Relaxed structures: ScZrTaO6

Biaxial strain was applied to ScZrTaO6 in the (001) plane. Positive strain is tensile. The atoms and the rest of the lattice relaxed, so that the only stress is the imposed one.

ScZrTaO6 (P42nm), relaxed in r2SCAN+rVV10:
{"group": "P4_2nm", "cell": {"a": 4.786, "c": 9.508}, "sites": [["O", "4c", 0.191, 0.191, 0.509], ["O", "4c", 0.1919, 0.1919, 0.8255], ["O", "4c", 0.2049, 0.2049, 0.1688], ["Sc", "2a", 0, 0, 0.0002], ["Ta", "2a", 0, 0, 0.6673], ["Zr", "2a", 0, 0, 0.3333]]}

ScZrTaO6 (P42nm), -2.4% biaxial strain in the (001) plane, relaxed in HSE06:
{"group": "P4_2nm", "cell": {"a": 4.677, "c": 9.656}, "sites": [["O", "4c", 0.1906, 0.1906, 0.5088], ["O", "4c", 0.191, 0.191, 0.8252], ["O", "4c", 0.2027, 0.2027, 0.1689], ["Sc", "2a", 0, 0, 0.0003], ["Ta", "2a", 0, 0, 0.6667], ["Zr", "2a", 0, 0, 0.3343]]}

ScZrTaO6 (P42nm), -2.4% biaxial strain in the (001) plane, relaxed in PBEsol:
{"group": "P4_2nm", "cell": {"a": 4.673, "c": 9.636}, "sites": [["O", "4c", 0.1911, 0.1911, 0.8257], ["O", "4c", 0.1916, 0.1916, 0.5087], ["O", "4c", 0.2022, 0.2022, 0.1685], ["Sc", "2a", 0, 0, 0.0001], ["Ta", "2a", 0, 0, 0.6667], ["Zr", "2a", 0, 0, 0.3344]]}

ScZrTaO6 (P42nm), -2.4% biaxial strain in the (001) plane, relaxed in r2SCAN:
{"group": "P4_2nm", "cell": {"a": 4.684, "c": 9.676}, "sites": [["O", "4c", 0.191, 0.191, 0.8253], ["O", "4c", 0.1912, 0.1912, 0.509], ["O", "4c", 0.2029, 0.2029, 0.1686], ["Sc", "2a", 0, 0, 0.0002], ["Ta", "2a", 0, 0, 0.6667], ["Zr", "2a", 0, 0, 0.3344]]}

ScZrTaO6 (P42nm), -2.4% biaxial strain in the (001) plane, relaxed in r2SCAN+rVV10:
{"group": "P4_2nm", "cell": {"a": 4.671, "c": 9.668}, "sites": [["O", "4c", 0.191, 0.191, 0.8254], ["O", "4c", 0.1914, 0.1914, 0.509], ["O", "4c", 0.2027, 0.2027, 0.1685], ["Sc", "2a", 0, 0, 0.0002], ["Ta", "2a", 0, 0, 0.6667], ["Zr", "2a", 0, 0, 0.3345]]}

ScZrTaO6 (P42nm), -1.2% biaxial strain in the (001) plane, relaxed in HSE06:
{"group": "P4_2nm", "cell": {"a": 4.734, "c": 9.575}, "sites": [["O", "4c", 0.1904, 0.1904, 0.5088], ["O", "4c", 0.1914, 0.1914, 0.8252], ["O", "4c", 0.2038, 0.2038, 0.169], ["Sc", "2a", 0, 0, 0.0003], ["Ta", "2a", 0, 0, 0.667], ["Zr", "2a", 0, 0, 0.3337]]}

ScZrTaO6 (P42nm), -1.2% biaxial strain in the (001) plane, relaxed in PBEsol:
{"group": "P4_2nm", "cell": {"a": 4.731, "c": 9.553}, "sites": [["O", "4c", 0.1915, 0.1915, 0.5087], ["O", "4c", 0.1917, 0.1917, 0.8258], ["O", "4c", 0.2034, 0.2034, 0.1686], ["Sc", "2a", 0, 0, 0.0001], ["Ta", "2a", 0, 0, 0.667], ["Zr", "2a", 0, 0, 0.3338]]}

ScZrTaO6 (P42nm), -1.2% biaxial strain in the (001) plane, relaxed in r2SCAN:
{"group": "P4_2nm", "cell": {"a": 4.742, "c": 9.593}, "sites": [["O", "4c", 0.191, 0.191, 0.509], ["O", "4c", 0.1915, 0.1915, 0.8253], ["O", "4c", 0.204, 0.204, 0.1687], ["Sc", "2a", 0, 0, 0.0002], ["Ta", "2a", 0, 0, 0.667], ["Zr", "2a", 0, 0, 0.3338]]}

ScZrTaO6 (P42nm), -1.2% biaxial strain in the (001) plane, relaxed in r2SCAN+rVV10:
{"group": "P4_2nm", "cell": {"a": 4.729, "c": 9.585}, "sites": [["O", "4c", 0.1913, 0.1913, 0.509], ["O", "4c", 0.1915, 0.1915, 0.8255], ["O", "4c", 0.2039, 0.2039, 0.1686], ["Sc", "2a", 0, 0, 0.0002], ["Ta", "2a", 0, 0, 0.667], ["Zr", "2a", 0, 0, 0.3339]]}

ScZrTaO6 (P42nm), +1.2% biaxial strain in the (001) plane, relaxed in HSE06:
{"group": "P4_2nm", "cell": {"a": 4.849, "c": 9.433}, "sites": [["O", "4c", 0.1892, 0.1892, 0.5088], ["O", "4c", 0.1916, 0.1916, 0.8252], ["O", "4c", 0.2053, 0.2053, 0.1695], ["Sc", "2a", 0, 0, 0.0002], ["Ta", "2a", 0, 0, 0.6676], ["Zr", "2a", 0, 0, 0.3326]]}

ScZrTaO6 (P42nm), +1.2% biaxial strain in the (001) plane, relaxed in PBEsol:
{"group": "P4_2nm", "cell": {"a": 4.846, "c": 9.407}, "sites": [["O", "4c", 0.1905, 0.1905, 0.5087], ["O", "4c", 0.1921, 0.1921, 0.8258], ["O", "4c", 0.2052, 0.2052, 0.169], ["Sc", "2a", 0, 0, 0], ["Ta", "2a", 0, 0, 0.6675], ["Zr", "2a", 0, 0, 0.3327]]}

ScZrTaO6 (P42nm), +1.2% biaxial strain in the (001) plane, relaxed in r2SCAN:
{"group": "P4_2nm", "cell": {"a": 4.857, "c": 9.449}, "sites": [["O", "4c", 0.19, 0.19, 0.509], ["O", "4c", 0.1918, 0.1918, 0.8253], ["O", "4c", 0.2057, 0.2057, 0.1691], ["Sc", "2a", 0, 0, 0.0001], ["Ta", "2a", 0, 0, 0.6675], ["Zr", "2a", 0, 0, 0.3326]]}

ScZrTaO6 (P42nm), +1.2% biaxial strain in the (001) plane, relaxed in r2SCAN+rVV10:
{"group": "P4_2nm", "cell": {"a": 4.844, "c": 9.439}, "sites": [["O", "4c", 0.1905, 0.1905, 0.5089], ["O", "4c", 0.192, 0.192, 0.8255], ["O", "4c", 0.2057, 0.2057, 0.169], ["Sc", "2a", 0, 0, 0.0001], ["Ta", "2a", 0, 0, 0.6675], ["Zr", "2a", 0, 0, 0.3328]]}

ScZrTaO6 (P42nm), +2.4% biaxial strain in the (001) plane, relaxed in HSE06:
{"group": "P4_2nm", "cell": {"a": 4.907, "c": 9.372}, "sites": [["O", "4c", 0.1882, 0.1882, 0.5088], ["O", "4c", 0.1913, 0.1913, 0.8251], ["O", "4c", 0.2057, 0.2057, 0.1697], ["Sc", "2a", 0, 0, 0], ["Ta", "2a", 0, 0, 0.6678], ["Zr", "2a", 0, 0, 0.332]]}

ScZrTaO6 (P42nm), +2.4% biaxial strain in the (001) plane, relaxed in PBEsol:
{"group": "P4_2nm", "cell": {"a": 4.903, "c": 9.344}, "sites": [["O", "4c", 0.1897, 0.1897, 0.5087], ["O", "4c", 0.192, 0.192, 0.8257], ["O", "4c", 0.2057, 0.2057, 0.1693], ["Sc", "2a", 0, 0, 0.9998], ["Ta", "2a", 0, 0, 0.6677], ["Zr", "2a", 0, 0, 0.3321]]}

ScZrTaO6 (P42nm), +2.4% biaxial strain in the (001) plane, relaxed in r2SCAN:
{"group": "P4_2nm", "cell": {"a": 4.914, "c": 9.387}, "sites": [["O", "4c", 0.1891, 0.1891, 0.509], ["O", "4c", 0.1916, 0.1916, 0.8253], ["O", "4c", 0.2062, 0.2062, 0.1694], ["Sc", "2a", 0, 0, 0], ["Ta", "2a", 0, 0, 0.6677], ["Zr", "2a", 0, 0, 0.3321]]}

ScZrTaO6 (P42nm), +2.4% biaxial strain in the (001) plane, relaxed in r2SCAN+rVV10:
{"group": "P4_2nm", "cell": {"a": 4.901, "c": 9.375}, "sites": [["O", "4c", 0.1896, 0.1896, 0.5089], ["O", "4c", 0.1919, 0.1919, 0.8254], ["O", "4c", 0.2063, 0.2063, 0.1692], ["Sc", "2a", 0, 0, 0], ["Ta", "2a", 0, 0, 0.6677], ["Zr", "2a", 0, 0, 0.3322]]}

ScZrTaO6 (P42nm), +2.4% biaxial strain in the (001) plane, other dimensions held, relaxed in HSE06:
{"group": "P4_2nm", "cell": {"a": 4.907, "c": 9.501}, "sites": [["O", "4c", 0.1874, 0.1874, 0.5091], ["O", "4c", 0.1908, 0.1908, 0.8245], ["O", "4c", 0.2052, 0.2052, 0.1702], ["Sc", "2a", 0, 0, 0], ["Ta", "2a", 0, 0, 0.6676], ["Zr", "2a", 0, 0, 0.3321]]}

ScZrTaO6 (P42nm), +2.4% biaxial strain in the (001) plane, other dimensions held, relaxed in PBEsol:
{"group": "P4_2nm", "cell": {"a": 4.903, "c": 9.477}, "sites": [["O", "4c", 0.1888, 0.1888, 0.509], ["O", "4c", 0.1914, 0.1914, 0.8251], ["O", "4c", 0.2051, 0.2051, 0.1698], ["Sc", "2a", 0, 0, 0.9998], ["Ta", "2a", 0, 0, 0.6675], ["Zr", "2a", 0, 0, 0.3322]]}

ScZrTaO6 (P42nm), +2.4% biaxial strain in the (001) plane, other dimensions held, relaxed in r2SCAN:
{"group": "P4_2nm", "cell": {"a": 4.914, "c": 9.518}, "sites": [["O", "4c", 0.1883, 0.1883, 0.5093], ["O", "4c", 0.191, 0.191, 0.8246], ["O", "4c", 0.2057, 0.2057, 0.1698], ["Sc", "2a", 0, 0, 0.9999], ["Ta", "2a", 0, 0, 0.6675], ["Zr", "2a", 0, 0, 0.3322]]}

ScZrTaO6 (P42nm), +2.4% biaxial strain in the (001) plane, other dimensions held, relaxed in r2SCAN+rVV10:
{"group": "P4_2nm", "cell": {"a": 4.901, "c": 9.508}, "sites": [["O", "4c", 0.1888, 0.1888, 0.5092], ["O", "4c", 0.1913, 0.1913, 0.8248], ["O", "4c", 0.2057, 0.2057, 0.1697], ["Sc", "2a", 0, 0, 0], ["Ta", "2a", 0, 0, 0.6675], ["Zr", "2a", 0, 0, 0.3323]]}
